Crystal record: Cu2AgSn2 (P3m1)

Cu2AgSn2 was derived from Pd2AgSn2 (P3m1; itself made from Pd2AuSn2 by substitution) by replacing Pd by Cu.

We optimised the atoms and lattice with plane-wave PBEsol in GPAW, keeping the symmetry. For comparison we relaxed it with the machine-learned potential SevenNet-l3i5 and RPBE (VASP).

Computing times, on virtual CPUs of a shared server
Method | k-points | One run
PBEsol (GPAW) | 9×9×6 | 80 s on 2 CPUs
RPBE (VASP) | 9×9×6 | not given
SevenNet-l3i5 | n/a | under 1 s on 1 CPU
One run is the wall time to compute the 5-atom cell from scratch, at fixed geometry with those k-points, plus any analysis of its bands, orbitals and charges, which differs between methods.

The density of states is a broadened average over interpolated bands, and can be 20% or more from the value at the Fermi level itself.

Formation energy (eV/atom): PBEsol gives 0.031, SevenNet-l3i5 gives 0.035, RPBE gives 0.071
Volume per atom (Å³): PBEsol gives 18.18, SevenNet-l3i5 gives 19.14, RPBE gives 20.00
Density of states at E_F (states/eV per atom): PBEsol gives 0.34, RPBE gives 0.36

It has no band gap in PBEsol.

At 0 K, SevenNet-l3i5 finds almost no stiffness against one strain. In PBEsol it is unstable against its elements.

The crystal is trigonal (P3m1). Its primitive cell in POSCAR format:
Cu2AgSn2
1.0
2.2043 -3.8179 0
-4.4086 0 0
0 0 -5.4004
Cu Ag Sn
2 1 2
Direct
0.6667 0.3333 0.225
0.3333 0.6667 0.5001
0.3333 0.6667 0.9949
0.6667 0.3333 0.7312
0 0 0.2988